Relaxed structures: CaMg2AsSb

In CaMg2AsSb, every Ca atom was replaced by Sr or Ba. Each began in the structure of CaMg2AsSb, and the atoms and the lattice relaxed within its symmetry.

CaMg2AsSb (P3m1), relaxed in PBEsol+D3 (GPAW):
{"group": "P3m1", "cell": {"a": 4.452, "c": 7.18}, "sites": [["As", "1c", "2/3", "1/3", 0.234], ["Ca", "1a", 0, 0, 0.0008], ["Mg", "1b", "1/3", "2/3", 0.3437], ["Mg", "1c", "2/3", "1/3", 0.6079], ["Sb", "1b", "1/3", "2/3", 0.7485]]}

CaMg2AsSb (P3m1), relaxed in vdW-DF (SIESTA):
{"group": "P3m1", "cell": {"a": 4.59, "c": 7.48}, "sites": [["As", "1c", "2/3", "1/3", 0.2376], ["Ca", "1a", 0, 0, 0.9995], ["Mg", "1b", "1/3", "2/3", 0.3459], ["Mg", "1c", "2/3", "1/3", 0.6072], ["Sb", "1b", "1/3", "2/3", 0.7446]]}

SrMg2AsSb (P3m1), relaxed in r2SCAN (VASP):
{"group": "P3m1", "cell": {"a": 4.57, "c": 7.653}, "sites": [["As", "1c", "2/3", "1/3", 0.2504], ["Mg", "1b", "1/3", "2/3", 0.3511], ["Mg", "1c", "2/3", "1/3", 0.6032], ["Sb", "1b", "1/3", "2/3", 0.7299], ["Sr", "1a", 0, 0, 0.0002]]}

SrMg2AsSb (P3m1), relaxed in PBEsol (Quantum ESPRESSO):
{"group": "P3m1", "cell": {"a": 4.549, "c": 7.547}, "sites": [["As", "1c", "2/3", "1/3", 0.2459], ["Mg", "1b", "1/3", "2/3", 0.3496], ["Mg", "1c", "2/3", "1/3", 0.6046], ["Sb", "1b", "1/3", "2/3", 0.7342], ["Sr", "1a", 0, 0, 0.0005]]}

SrMg2AsSb (P3m1), relaxed in PBEsol+D3 (GPAW):
{"group": "P3m1", "cell": {"a": 4.513, "c": 7.478}, "sites": [["As", "1c", "2/3", "1/3", 0.245], ["Mg", "1b", "1/3", "2/3", 0.3497], ["Mg", "1c", "2/3", "1/3", 0.6042], ["Sb", "1b", "1/3", "2/3", 0.7351], ["Sr", "1a", 0, 0, 0.0008]]}

SrMg2AsSb (P3m1), relaxed in vdW-DF (SIESTA):
{"group": "P3m1", "cell": {"a": 4.66, "c": 7.774}, "sites": [["As", "1c", "2/3", "1/3", 0.2482], ["Mg", "1b", "1/3", "2/3", 0.3517], ["Mg", "1c", "2/3", "1/3", 0.6038], ["Sb", "1b", "1/3", "2/3", 0.7314], ["Sr", "1a", 0, 0, 0.9997]]}

BaMg2AsSb (P3m1), relaxed in r2SCAN (VASP):
{"group": "P3m1", "cell": {"a": 4.638, "c": 7.978}, "sites": [["As", "1c", "2/3", "1/3", 0.2606], ["Ba", "1a", 0, 0, 0.0002], ["Mg", "1b", "1/3", "2/3", 0.3568], ["Mg", "1c", "2/3", "1/3", 0.5991], ["Sb", "1b", "1/3", "2/3", 0.7181]]}

BaMg2AsSb (P3m1), relaxed in PBEsol (Quantum ESPRESSO):
{"group": "P3m1", "cell": {"a": 4.617, "c": 7.871}, "sites": [["As", "1c", "2/3", "1/3", 0.2565], ["Ba", "1a", 0, 0, 0.0006], ["Mg", "1b", "1/3", "2/3", 0.3552], ["Mg", "1c", "2/3", "1/3", 0.6007], ["Sb", "1b", "1/3", "2/3", 0.7218]]}

BaMg2AsSb (P3m1), relaxed in PBEsol+D3 (GPAW):
{"group": "P3m1", "cell": {"a": 4.574, "c": 7.812}, "sites": [["As", "1c", "2/3", "1/3", 0.256], ["Ba", "1a", 0, 0, 0.0008], ["Mg", "1b", "1/3", "2/3", 0.3552], ["Mg", "1c", "2/3", "1/3", 0.6005], ["Sb", "1b", "1/3", "2/3", 0.7223]]}

BaMg2AsSb (P3m1), relaxed in vdW-DF (SIESTA):
{"group": "P3m1", "cell": {"a": 4.734, "c": 8.093}, "sites": [["As", "1c", "2/3", "1/3", 0.2584], ["Ba", "1a", 0, 0, 0.9998], ["Mg", "1b", "1/3", "2/3", 0.3567], ["Mg", "1c", "2/3", "1/3", 0.6004], ["Sb", "1b", "1/3", "2/3", 0.7196]]}

SrMg2AsSb (P3m1), held on the lattice of CaMg2AsSb, relaxed in r2SCAN (VASP):
{"group": "P3m1", "cell": {"a": 4.506, "c": 7.357}, "sites": [["As", "1c", "2/3", "1/3", 0.2462], ["Mg", "1b", "1/3", "2/3", 0.3483], ["Mg", "1c", "2/3", "1/3", 0.6052], ["Sb", "1b", "1/3", "2/3", 0.7339], ["Sr", "1a", 0, 0, 0.0011]]}

SrMg2AsSb (P3m1), held on the lattice of CaMg2AsSb, relaxed in PBEsol (Quantum ESPRESSO):
{"group": "P3m1", "cell": {"a": 4.488, "c": 7.25}, "sites": [["As", "1c", "2/3", "1/3", 0.2415], ["Mg", "1b", "1/3", "2/3", 0.3465], ["Mg", "1c", "2/3", "1/3", 0.6069], ["Sb", "1b", "1/3", "2/3", 0.7384], ["Sr", "1a", 0, 0, 0.0014]]}

SrMg2AsSb (P3m1), held on the lattice of CaMg2AsSb, relaxed in PBEsol+D3 (GPAW):
{"group": "P3m1", "cell": {"a": 4.452, "c": 7.179}, "sites": [["As", "1c", "2/3", "1/3", 0.2406], ["Mg", "1b", "1/3", "2/3", 0.3466], ["Mg", "1c", "2/3", "1/3", 0.6066], ["Sb", "1b", "1/3", "2/3", 0.7392], ["Sr", "1a", 0, 0, 0.0018]]}

SrMg2AsSb (P3m1), held on the lattice of CaMg2AsSb, relaxed in vdW-DF (SIESTA):
{"group": "P3m1", "cell": {"a": 4.591, "c": 7.48}, "sites": [["As", "1c", "2/3", "1/3", 0.2446], ["Mg", "1b", "1/3", "2/3", 0.3491], ["Mg", "1c", "2/3", "1/3", 0.6058], ["Sb", "1b", "1/3", "2/3", 0.7351], ["Sr", "1a", 0, 0, 0.0003]]}
